Crystal record: Ga5PAs3Sb (Cm)

Ga5PAs3Sb was derived from In5PAs3Sb (Cm; itself made from InAs by substitution) by replacing In by Ga.

Method
We optimised the atoms and lattice with plane-wave r2SCAN in VASP, keeping the symmetry. We then ran the hybrid HSE06 (VASP) on the result. For comparison we relaxed it with PBEsol (VASP).

Computing times, on virtual CPUs of a shared server
Method | k-points | One run
r2SCAN (VASP) | 6×6×6 | 3.5 min on 4 CPUs
PBEsol (VASP) | 6×6×6 | 3.6 min on 2 CPUs
LAK (VASP) | 6×6×6 | 5.5 min on 4 CPUs
HSE06 (VASP) | 3×3×3 | 8.3 min on 6 CPUs
One run is the wall time to compute the 10-atom cell from scratch, at fixed geometry with those k-points, plus any analysis of its bands, orbitals and charges, which differs between methods.

The formation energy's elemental references include orthorhombic P.

Structure
data_Ga5PAs3Sb
_symmetry_space_group_name_H-M 'Cm'
_symmetry_Int_Tables_number 8
_cell_length_a 13.39
_cell_length_b 4.046
_cell_length_c 9.901
_cell_angle_alpha 90
_cell_angle_beta 119.51
_cell_angle_gamma 90
loop_
_atom_site_label
_atom_site_fract_x
_atom_site_fract_y
_atom_site_fract_z
P1 0.0018 0 0.0084
As1 0.7951 0 0.1895
As2 0.596 0 0.3932
As3 0.2048 0 0.805
Ga1 0.1923 0 0.0458
Ga2 0.997 0 0.2453
Ga3 0.7912 0 0.4337
Ga4 0.6122 0 0.6515
Ga5 0.4074 0 0.8732
Sb1 0.4022 0 0.6043

Stability
At 0 K, the machine-learned potential PET-MAD-S 1.6 finds no imaginary vibration in a supercell of 80 atoms.

Properties
Band gap (eV): r2SCAN gives 0.77, HSE06 gives 1.26, PBEsol gives 0.32
Formation energy (eV/atom): r2SCAN gives −0.399, PBEsol gives −0.271
Volume per atom (Å³): r2SCAN gives 23.34, PBEsol gives 23.20
Harmonic-mean electron mass (m_e): r2SCAN gives 0.056, PBEsol gives 0.030

In r2SCAN the gap is direct; the valence edge is mainly Sb p, As p and Ga p; the conduction edge is mainly Ga s and As s.